Y6Mn7Al16 (I4/mmm)

The starting structure is that of Sc6Os7Al16 (Fm-3m), with Os replaced by Mn, and Sc replaced by Y.

VASP relaxed the atoms and the lattice in PBE, with PBE PAW potentials (Al, Mn_pv, Y_sv), a 520 eV cutoff, Gaussian smearing of 0.1 eV and 4×4×4 k-points along the computed cell's own vectors. The spins are collinear and spin–orbit coupling is left out, so no moment has an orbital part. An atom's moment is the part within a sphere round it, so the atoms' moments needn't add up to the cell's. In a test, such moments on V to Ni lay typically 0.2 to 0.4 μB from measured ordered moments. In a test, a search of spin orders like the one below ended with antiparallel spins for three in four known antiferromagnets, and with parallel ones for seven in eight ferromagnets.

Computing times, on virtual CPUs of a shared Intel Xeon server
Method | k-points | Work | Runs | Total CPU time
PBE (VASP) | 4×4×4 | 1 cell of 29 atoms, relaxed | 8 | 9.8 h
A total includes any relaxation, mostly from another method's geometry, and further runs for band edges, spin states, other properties or references, whose cells and meshes can differ.

The PBE formation energy is against the pure elements, each relaxed by the same method, and has no fitted corrections. In a test on known compounds, such values lay typically 0.05 eV per atom from measured enthalpies, and over 0.18 in one case of ten. It doesn't show whether the crystal is stable against other compounds.

Net spin moment of the 29-atom cell: PBE gives 0.55 μB
Formation energy: PBE gives −0.333 eV/atom
Volume: PBE gives 17.69 Å³ per atom

In PBE the state given has antiparallel spins that don't cancel, and no gap or one of under 0.1 eV. Its spins started with sizes of 4 μB on Mn. The crystal was first relaxed from a start with parallel spins, and two other patterns of signs were then tried at that geometry. The lower lay 6 meV per atom of Mn below the first state, so it was relaxed in its turn and is the one given. The first had parallel spins, with a net moment of 16.69 μB for this cell. So small a difference leaves the true order open. The relaxation kept the symmetry of the atoms and their starting spins. Any distortions of under 0.02 Å were then averaged out. The crystal started in the space group Fm-3m and ended in I4/mmm. That change may belong to this one state at 0 K, and need not be seen in a sample.

The crystal is tetragonal (I4/mmm). Its 29-atom cell in POSCAR format:
Y6Mn7Al16
1.0
0 6.299 6.4656
6.299 0 6.4656
6.299 6.299 0
Al Mn Y
16 7 6
Direct
0.3723 0.3723 0.8675
0.3879 0.8675 0.3723
0.8675 0.3879 0.3723
0.3723 0.3723 0.3879
0.6277 0.6277 0.1325
0.6121 0.1325 0.6277
0.1325 0.6121 0.6277
0.6277 0.6277 0.6121
0.1681 0.1681 0.4923
0.1715 0.4923 0.1681
0.4923 0.1715 0.1681
0.1681 0.1681 0.1715
0.8319 0.8319 0.5077
0.8285 0.5077 0.8319
0.5077 0.8285 0.8319
0.8319 0.8319 0.8285
0.5 0.5 0.5
0.5 0.5 0
0 0.5 0
0.5 0 0
0 0 0.5
0.5 0 0.5
0 0.5 0.5
0.1983 0.1983 0.8017
0.789 0.211 0.789
0.211 0.789 0.789
0.8017 0.8017 0.1983
0.211 0.789 0.211
0.789 0.211 0.211

Spin moments in μB, in the same order of atoms:
PBE: 0.00 0.00 0.00 0.00 0.00 0.00 0.00 0.00 −0.01 −0.01 −0.01 −0.01 −0.01 −0.01 −0.01 −0.01 −2.98 −2.70 2.50 2.50 −2.70 2.50 2.50 −0.22 −0.02 −0.02 −0.22 −0.02 −0.02